Magnetic moments of Er4CoCd (F-43m)

The starting structure is that of MgPr4Ru (F-43m), with Pr replaced by Er, Ru replaced by Co, and Mg replaced by Cd.

Method
VASP relaxed the atoms and the lattice in PBE, with PBE PAW potentials (Co, Cd, Er_3), a 520 eV cutoff, Gaussian smearing of 0.1 eV and 4×4×4 k-points along the computed cell's own vectors. The spins are collinear and spin–orbit coupling is left out, so no moment has an orbital part. An atom's moment is the part within a sphere round it, so the atoms' moments needn't add up to the cell's.

Computing times, on virtual CPUs of a shared Intel Xeon server
Method | k-points | Work | Runs | Total CPU time
PBE (VASP) | 4×4×4 | 1 cell of 24 atoms, relaxed | 4 | 5.3 h
A total includes any relaxation, mostly from another method's geometry, and further runs for band edges, spin states, other properties or references, whose cells and meshes can differ.

The 4f electrons of Er are frozen in the core, as in Er³⁺, so no computed moment includes theirs. By Hund's rules the free ion has 9 μB, from spin and orbit together, and a crystal's field can lower that. The PBE formation energy is against the pure elements, each relaxed by the same method, and has no fitted corrections. In a test on known compounds, such values lay typically 0.05 eV per atom from measured enthalpies, and over 0.18 in one case of ten. It doesn't show whether the crystal is stable against other compounds.

Results
Net spin moment of the 24-atom cell, without the 4f electrons of Er: PBE gives 0.00 μB
Formation energy: PBE gives −0.260 eV/atom
Volume: PBE gives 24.54 Å³ per atom

In PBE the state given has no atom with a moment of 0.1 μB or more, and no gap or one of under 0.1 eV. Its spins started with sizes of 2.5 μB on Co. The crystal was first relaxed from a start with parallel spins, and two other patterns of signs were then tried at that geometry. Both ended with much the same moments as the first. An order that wasn't tried may lie lower. The relaxation kept the symmetry of the atoms and their starting spins. Any distortions of under 0.02 Å were then averaged out.

Structure
The crystal is cubic (F-43m). Its 24-atom cell in JSON:
{"lattice_angstrom": [[0.0, 6.6527, 6.6527], [6.6527, 0.0, 6.6527], [6.6527, 6.6527, 0.0]], "species": ["Co", "Co", "Co", "Co", "Cd", "Cd", "Cd", "Cd", "Er", "Er", "Er", "Er", "Er", "Er", "Er", "Er", "Er", "Er", "Er", "Er", "Er", "Er", "Er", "Er"], "fractional": [[0.6726, 0.1091, 0.1091], [0.1091, 0.1091, 0.1091], [0.1091, 0.1091, 0.6726], [0.1091, 0.6726, 0.1091], [0.9922, 0.6693, 0.6693], [0.6693, 0.6693, 0.9922], [0.6693, 0.6693, 0.6693], [0.6693, 0.9922, 0.6693], [0.3118, 0.6882, 0.6882], [0.0618, 0.4382, 0.0618], [0.288, 0.904, 0.904], [0.3118, 0.3118, 0.6882], [0.6882, 0.3118, 0.6882], [0.6882, 0.3118, 0.3118], [0.6882, 0.6882, 0.3118], [0.904, 0.288, 0.904], [0.904, 0.904, 0.288], [0.4382, 0.0618, 0.0618], [0.3118, 0.6882, 0.3118], [0.0618, 0.0618, 0.4382], [0.904, 0.904, 0.904], [0.4382, 0.4382, 0.0618], [0.0618, 0.4382, 0.4382], [0.4382, 0.0618, 0.4382]]}

Spin moments in μB, without the 4f electrons of Er, in the same order of atoms:
PBE: 0.00 0.00 0.00 0.00 0.00 0.00 0.00 0.00 0.00 0.00 0.00 0.00 0.00 0.00 0.00 0.00 0.00 0.00 0.00 0.00 0.00 0.00 0.00 0.00